Relaxed structures: Ge2PbC3

The amount of In in a sheet of strained Ge2PbC3 was varied, by putting it in place of one Ge atom (4-fold site) in cells of 24 and 12 atoms. In each cell the atoms relaxed at a fixed lattice.

A sheet of Ge2PbC3, under +1.2% of biaxial strain in its plane, relaxed in PBEsol (GPAW):
6
Lattice="3.0061 0 0 -1.503 2.6033 0 0 0 20.6155" pbc="T T F"
Ge 1.503 0.868 6.51
C 1.503 0.868 8.489
Ge 0 0 9.246
C 0 0 11.257
C 0 1.736 11.689
Pb 0 1.736 14.096

In substituting for Ge (4-fold site) in a sheet of Ge2PbC3, under +1.2% of biaxial strain in its plane, 12.5% In, relaxed in PBEsol (GPAW):
24
Lattice="6.0121 0 0 -3.0061 5.2067 0 0 0 20.6155" pbc="T T F"
Ge 1.503 0.868 6.386
Ge 4.509 0.868 6.386
Ge 3.006 3.471 6.386
Ge 0 3.471 6.473
C 1.593 0.92 8.346
C 4.419 0.92 8.346
C 3.006 3.367 8.346
C 0 3.471 8.466
Ge -1.502 2.604 9.233
Ge 1.502 2.604 9.233
Ge 0 5.205 9.233
In 0 0 9.341
C 3.006 0.04 11.273
C 1.537 2.584 11.273
C 4.475 2.584 11.273
C 0 0 11.462
C 3.006 1.736 11.674
C 0 1.697 11.774
C -1.536 4.358 11.774
C 1.536 4.358 11.774
Pb 3.006 1.736 14.034
Pb 0 1.739 14.221
Pb -1.5 4.337 14.221
Pb 1.5 4.337 14.221

In substituting for Ge (4-fold site) in a sheet of Ge2PbC3, under +1.2% of biaxial strain in its plane, 25% In, relaxed in PBEsol (GPAW):
12
Lattice="-4.5091 2.6033 0 -1.503 -2.6033 0 0 0 20.6155" pbc="T T F"
Ge -4.517 0.872 6.231
Ge -1.522 0.879 6.388
C -4.446 0.832 8.175
C -1.605 0.927 8.345
Ge -3.025 0.011 9.197
In -0.017 0.01 9.339
C -3.062 0.033 11.292
C -4.478 2.585 11.488
C -3.035 1.752 11.752
C -1.449 -0.899 11.881
Pb -2.951 1.704 14.114
Pb -1.457 -0.894 14.374
